Relaxed structures: IrCuGa6

In IrCuGa6, every Ir atom was replaced by Co, Ru or Pt. Each began in the structure of IrCuGa6, and the atoms and the lattice relaxed within its symmetry.

IrCuGa6 (P-6m2), unstable to distortion according to a learned potential, relaxed in PBEsol (VASP):
{"group": "P-6m2", "cell": {"a": 4.348, "c": 7.818}, "sites": [["Cu", "1a", 0, 0, 0], ["Ga", "1e", "2/3", "1/3", 0], ["Ga", "1f", "2/3", "1/3", 0.5], ["Ga", "2g", 0, 0, 0.3242], ["Ga", "2h", "1/3", "2/3", 0.1711], ["Ir", "1d", "1/3", "2/3", 0.5]]}
